Relaxed structures: SnSi6Ge7

Biaxial strain was applied to SnSi6Ge7 in the (100) plane. Positive strain is tensile. Indices refer to the conventional cell of the ordered crystal (C2). On the cubic axes of the simpler crystal in which Si and Sn aren't told apart, (100) is of the type {310}. The atoms and the rest of the lattice relaxed, so that the only stress is the imposed one.

SnSi6Ge7 (C2), -1% biaxial strain in the (100) plane, relaxed in PBEsol:
{"group": "C2", "cell": {"a": 12.624, "b": 5.561, "c": 8.789, "beta": 97.83}, "sites": [["Ge", "2b", 0, 0.4772, 0.5], ["Ge", "4c", 0.075, 0.9833, 0.2296], ["Ge", "4c", 0.1509, 0.4417, 0.921], ["Ge", "4c", 0.2144, 0.9631, 0.6434], ["Si", "4c", 0.0717, 0.2145, 0.705], ["Si", "4c", 0.1454, 0.7153, 0.4302], ["Si", "4c", 0.2156, 0.2122, 0.1446], ["Sn", "2a", 0, 0.7126, 0]]}

SnSi6Ge7 (C2), -0.5% biaxial strain in the (100) plane, relaxed in PBEsol:
{"group": "C2", "cell": {"a": 12.585, "b": 5.589, "c": 8.834, "beta": 97.99}, "sites": [["Ge", "2b", 0, 0.4768, 0.5], ["Ge", "4c", 0.075, 0.9829, 0.2296], ["Ge", "4c", 0.1509, 0.4416, 0.9211], ["Ge", "4c", 0.2144, 0.9628, 0.6434], ["Si", "4c", 0.0718, 0.2148, 0.705], ["Si", "4c", 0.1454, 0.7156, 0.4302], ["Si", "4c", 0.2156, 0.2124, 0.1446], ["Sn", "2a", 0, 0.7131, 0]]}

SnSi6Ge7 (C2), +0.5% biaxial strain in the (100) plane, relaxed in PBEsol:
{"group": "C2", "cell": {"a": 12.509, "b": 5.645, "c": 8.923, "beta": 98.34}, "sites": [["Ge", "2b", 0, 0.476, 0.5], ["Ge", "4c", 0.075, 0.9823, 0.2295], ["Ge", "4c", 0.1509, 0.4414, 0.9213], ["Ge", "4c", 0.2144, 0.9625, 0.6434], ["Si", "4c", 0.0719, 0.2153, 0.7052], ["Si", "4c", 0.1454, 0.7161, 0.4303], ["Si", "4c", 0.2156, 0.2126, 0.1445], ["Sn", "2a", 0, 0.7138, 0]]}

SnSi6Ge7 (C2), +1% biaxial strain in the (100) plane, relaxed in PBEsol:
{"group": "C2", "cell": {"a": 12.471, "b": 5.673, "c": 8.967, "beta": 98.52}, "sites": [["Ge", "2b", 0, 0.4756, 0.5], ["Ge", "4c", 0.075, 0.9819, 0.2295], ["Ge", "4c", 0.1509, 0.4413, 0.9214], ["Ge", "4c", 0.2144, 0.9623, 0.6434], ["Si", "4c", 0.0719, 0.2155, 0.7052], ["Si", "4c", 0.1454, 0.7163, 0.4303], ["Si", "4c", 0.2156, 0.2127, 0.1446], ["Sn", "2a", 0, 0.7142, 0]]}

SnSi6Ge7 (C2), +1% biaxial strain in the (100) plane, other dimensions held, relaxed in PBEsol:
{"group": "C2", "cell": {"a": 12.549, "b": 5.673, "c": 8.967, "beta": 98.24}, "sites": [["Ge", "2b", 0, 0.4754, 0.5], ["Ge", "4c", 0.075, 0.9819, 0.2295], ["Ge", "4c", 0.1509, 0.4415, 0.9214], ["Ge", "4c", 0.2144, 0.9625, 0.6433], ["Si", "4c", 0.0719, 0.2154, 0.7054], ["Si", "4c", 0.1453, 0.7163, 0.4304], ["Si", "4c", 0.2156, 0.2127, 0.1446], ["Sn", "2a", 0, 0.7141, 0]]}
